Relaxed structures: HgZn2SeTe2

One point defect at a time was put into strained HgZn2SeTe2: Hg-on-Se antisite; Te vacancy (next to 1 Hg and 3 Zn); Se-on-Hg antisite. The perfect cell has 24 atoms. Its lattice was held, and the atoms relaxed.

HgZn2SeTe2 (Cm), under +4.5% of biaxial strain in the (10-10) plane (on the ordered crystal's own axes), relaxed in LDA (CP2K):
{"group": "Cm", "cell": {"a": 7.085, "b": 4.501, "c": 10.98, "beta": 92.2}, "sites": [["Hg", "2a", 0.4943, 0.5, 0.493], ["Se", "2a", 0.3377, 0, 0.3995], ["Te", "2a", 0.0028, 0, 0.7548], ["Te", "2a", 0.1716, 0.5, 0.0869], ["Zn", "2a", 0.1625, 0.5, 0.8418], ["Zn", "2a", 0.3311, 0, 0.174]]}

A neutral Hg-on-Se antisite in HgZn2SeTe2 (Cm), under +4.5% of biaxial strain in the (10-10) plane (on the ordered crystal's own axes), 24-atom cell, relaxed in PBEsol (our DFT code):
24
Lattice="4.501 -0.1202 7.1827 4.501 0.1202 -7.1827 4.501 10.978 -0.1765" pbc="T T T"
Zn 4.501 1.592 -4.83
Hg 6.831 5.535 -3.756
Te 6.757 8.413 -3.689
Zn 9.002 9.308 -2.542
Te 4.501 1.039 -2.31
Se 6.782 4.457 -1.264
Zn 2.221 1.994 -1.247
Zn 6.781 1.994 -1.247
Hg 4.501 5.38 -0.197
Hg 9.002 5.46 -0.101
Te 4.501 8.278 -0.118
Te 9.002 8.335 -0.099
Zn 6.739 9.202 1.024
Zn 11.265 9.202 1.024
Te 2.279 0.921 1.182
Te 6.723 0.921 1.182
Se 4.501 4.349 2.3
Zn 4.501 1.884 2.375
Hg 9.002 4.123 2.449
Hg 6.673 5.415 3.426
Te 6.746 8.293 3.494
Zn 9.002 9.189 4.636
Te 4.501 0.897 4.813
Se 6.721 4.337 5.918

A neutral Hg-on-Se antisite in HgZn2SeTe2 (Cm), under +4.5% of biaxial strain in the (10-10) plane (on the ordered crystal's own axes), 24-atom cell, relaxed in LDA (CP2K):
24
Lattice="4.501 -0.1403 7.0833 4.501 0.1403 -7.0833 4.501 10.9785 -0.2047" pbc="T T T"
Zn 4.501 1.646 -4.767
Hg 6.825 5.536 -3.73
Te 6.757 8.418 -3.659
Zn 9.002 9.317 -2.538
Te 4.501 1.042 -2.274
Se 6.783 4.453 -1.256
Zn 2.224 1.996 -1.234
Zn 6.779 1.996 -1.234
Hg 4.501 5.375 -0.214
Hg 9.002 5.46 -0.117
Te 4.501 8.275 -0.139
Te 9.002 8.336 -0.116
Zn 6.736 9.205 0.98
Zn 11.268 9.205 0.98
Te 2.274 0.917 1.172
Te 6.728 0.917 1.172
Zn 4.501 1.875 2.332
Se 4.501 4.332 2.26
Hg 9.002 4.135 2.402
Hg 6.678 5.395 3.353
Te 6.746 8.278 3.425
Zn 9.002 9.179 4.54
Te 4.501 0.882 4.75
Se 6.72 4.313 5.827

A neutral Te vacancy (next to 1 Hg and 3 Zn) in HgZn2SeTe2 (Cm), under +4.5% of biaxial strain in the (10-10) plane (on the ordered crystal's own axes), 24-atom cell, relaxed in PBEsol (our DFT code):
23
Lattice="4.501 -0.1202 7.1827 4.501 0.1202 -7.1827 4.501 10.978 -0.1765" pbc="T T T"
Zn 4.501 1.969 -4.845
Hg 6.591 4.722 -3.652
Te 6.731 8.187 -3.667
Zn 9.002 9.346 -2.946
Te 4.501 0.977 -2.382
Zn 2.213 1.865 -1.246
Zn 6.789 1.865 -1.246
Se 6.931 4.302 -1.106
Hg 4.501 4.577 -0.407
Te 4.501 8.091 -0.173
Hg 9.002 9.044 -0.095
Te 2.255 0.867 1.215
Te 6.747 0.867 1.215
Zn 6.305 9.282 1.266
Zn 11.699 9.282 1.266
Se 9.002 4.261 2.029
Se 4.501 4.194 2.333
Zn 4.501 1.769 2.404
Hg 6.912 4.602 3.531
Te 6.772 8.067 3.516
Zn 9.002 9.132 4.634
Te 4.501 0.782 4.821
Se 6.572 4.181 6.076

A neutral Te vacancy (next to 1 Hg and 3 Zn) in HgZn2SeTe2 (Cm), under +4.5% of biaxial strain in the (10-10) plane (on the ordered crystal's own axes), 24-atom cell, relaxed in LDA (CP2K):
23
Lattice="4.501 -0.1403 7.0833 4.501 0.1403 -7.0833 4.501 10.9785 -0.2047" pbc="T T T"
Zn 4.501 1.978 -4.784
Hg 6.588 4.757 -3.629
Te 6.732 8.193 -3.641
Zn 9.002 9.349 -2.908
Te 4.501 0.978 -2.348
Zn 2.216 1.869 -1.239
Zn 6.786 1.869 -1.239
Se 6.927 4.293 -1.097
Hg 4.501 4.594 -0.383
Te 4.501 8.084 -0.192
Hg 9.002 9.106 -0.099
Te 2.255 0.859 1.199
Te 6.747 0.859 1.199
Zn 6.332 9.273 1.201
Zn 11.672 9.273 1.201
Se 9.002 4.237 1.961
Se 4.501 4.173 2.306
Zn 4.501 1.754 2.364
Te 6.771 8.052 3.442
Hg 6.915 4.617 3.454
Zn 9.002 9.115 4.54
Te 4.501 0.76 4.76
Se 6.576 4.153 5.986

A neutral Se-on-Hg antisite in HgZn2SeTe2 (Cm), under +4.5% of biaxial strain in the (10-10) plane (on the ordered crystal's own axes), 24-atom cell, relaxed in PBEsol (our DFT code):
24
Lattice="4.501 -0.1202 7.1827 4.501 0.1202 -7.1827 4.501 10.978 -0.1765" pbc="T T T"
Zn 4.501 1.985 -4.799
Hg 6.942 5.37 -3.819
Te 6.751 8.294 -3.685
Zn 9.002 9.267 -2.592
Te 4.501 0.993 -2.336
Se 6.786 4.455 -1.261
Zn 2.298 1.928 -1.133
Zn 6.704 1.928 -1.133
Se 4.501 5.674 -0.85
Te 9.002 8.297 -0.117
Te 4.501 8.374 -0.149
Hg 9.002 5.449 0.075
Zn 6.788 9.206 1.086
Zn 11.216 9.206 1.086
Te 2.262 0.911 1.301
Te 6.74 0.911 1.301
Se 4.501 4.221 2.146
Zn 4.501 1.847 2.517
Se 9.002 4.343 2.468
Hg 6.561 5.25 3.364
Te 6.752 8.174 3.498
Zn 9.002 9.197 4.594
Te 4.501 0.904 4.941
Se 6.717 4.335 5.921

A neutral Se-on-Hg antisite in HgZn2SeTe2 (Cm), under +4.5% of biaxial strain in the (10-10) plane (on the ordered crystal's own axes), 24-atom cell, relaxed in LDA (CP2K):
24
Lattice="4.501 -0.1403 7.0833 4.501 0.1403 -7.0833 4.501 10.9785 -0.2047" pbc="T T T"
Zn 4.501 2.002 -4.737
Hg 6.927 5.382 -3.791
Te 6.752 8.306 -3.654
Zn 9.002 9.276 -2.579
Te 4.501 0.998 -2.299
Se 6.783 4.449 -1.255
Zn 2.294 1.931 -1.126
Zn 6.708 1.931 -1.126
Se 4.501 5.669 -0.832
Te 4.501 8.389 -0.16
Te 9.002 8.293 -0.132
Hg 9.002 5.434 0.031
Zn 6.79 9.212 1.042
Zn 11.214 9.212 1.042
Te 2.262 0.909 1.287
Te 6.74 0.909 1.287
Se 4.501 4.21 2.103
Se 9.002 4.331 2.419
Zn 4.501 1.848 2.471
Hg 6.576 5.241 3.292
Te 6.752 8.166 3.43
Zn 9.002 9.188 4.503
Te 4.501 0.888 4.872
Se 6.72 4.309 5.828
